Relaxed structures: WB

In WB, a fraction x of the W atoms was replaced by Ta. Every composition used one cell of 8 atoms with 4 of these sites, and the atoms and the lattice relaxed.

WB (P21/m), relaxed in r2SCAN (VASP):
{"group": "P2_1/m", "cell": {"a": 3.164, "b": 3.101, "c": 4.515, "beta": 110.5}, "sites": [["B", "2e", 0.4383, 0.75, 0.8771], ["W", "2e", 0.145, 0.75, 0.289]]}

WB (P21/m), relaxed in PBEsol (GPAW):
{"group": "P2_1/m", "cell": {"a": 3.155, "b": 3.086, "c": 4.503, "beta": 110.5}, "sites": [["B", "2e", 0.4383, 0.75, 0.8769], ["W", "2e", 0.1453, 0.75, 0.2895]]}

TaW3B4 (Cm), relaxed in PBEsol (GPAW):
{"group": "Cm", "cell": {"a": 6.374, "b": 6.183, "c": 4.536, "beta": 110.58}, "sites": [["B", "2a", 0.092, 0.5, 0.8752], ["B", "2a", 0.0969, 0, 0.8802], ["B", "4b", 0.1552, 0.2508, 0.1206], ["Ta", "2a", 0.4487, 0.5, 0.2945], ["W", "2a", 0.4466, 0, 0.2863], ["W", "4b", 0.3027, 0.2518, 0.7112]]}

TaWB2 (Pm), relaxed in r2SCAN (VASP):
{"group": "Pm", "cell": {"a": 3.23, "b": 3.125, "c": 4.57, "beta": 110.69}, "sites": [["B", "1a", 0.5615, 0, 0.1227], ["B", "1b", 0.4401, 0.5, 0.8804], ["Ta", "1a", 0.8537, 0, 0.7078], ["W", "1b", 0.1447, 0.5, 0.289]]}

TaWB2 (Pm), relaxed in PBEsol (GPAW):
{"group": "Pm", "cell": {"a": 3.216, "b": 3.113, "c": 4.555, "beta": 110.67}, "sites": [["B", "1a", 0.4404, 0, 0.8805], ["B", "1b", 0.5613, 0.5, 0.1229], ["Ta", "1b", 0.854, 0.5, 0.7074], ["W", "1a", 0.1443, 0, 0.2892]]}

Ta3WB4 (Cm), relaxed in PBEsol (GPAW):
{"group": "Cm", "cell": {"a": 6.48, "b": 6.257, "c": 4.591, "beta": 110.68}, "sites": [["B", "2a", 0.4039, 0.5, 0.1185], ["B", "2a", 0.4059, 0, 0.1204], ["B", "4b", 0.3446, 0.2494, 0.8784], ["Ta", "2a", 0.052, 0, 0.7076], ["Ta", "4b", 0.1982, 0.2498, 0.2919], ["W", "2a", 0.0527, 0.5, 0.713]]}

TaB (P21/m), relaxed in r2SCAN (VASP):
{"group": "P2_1/m", "cell": {"a": 3.281, "b": 3.157, "c": 4.646, "beta": 110.68}, "sites": [["B", "2e", 0.44, 0.25, 0.8803], ["Ta", "2e", 0.1452, 0.25, 0.2909]]}

TaB (P21/m), relaxed in PBEsol (GPAW):
{"group": "P2_1/m", "cell": {"a": 3.269, "b": 3.146, "c": 4.626, "beta": 110.69}, "sites": [["B", "2e", 0.4399, 0.25, 0.88], ["Ta", "2e", 0.1454, 0.25, 0.2913]]}
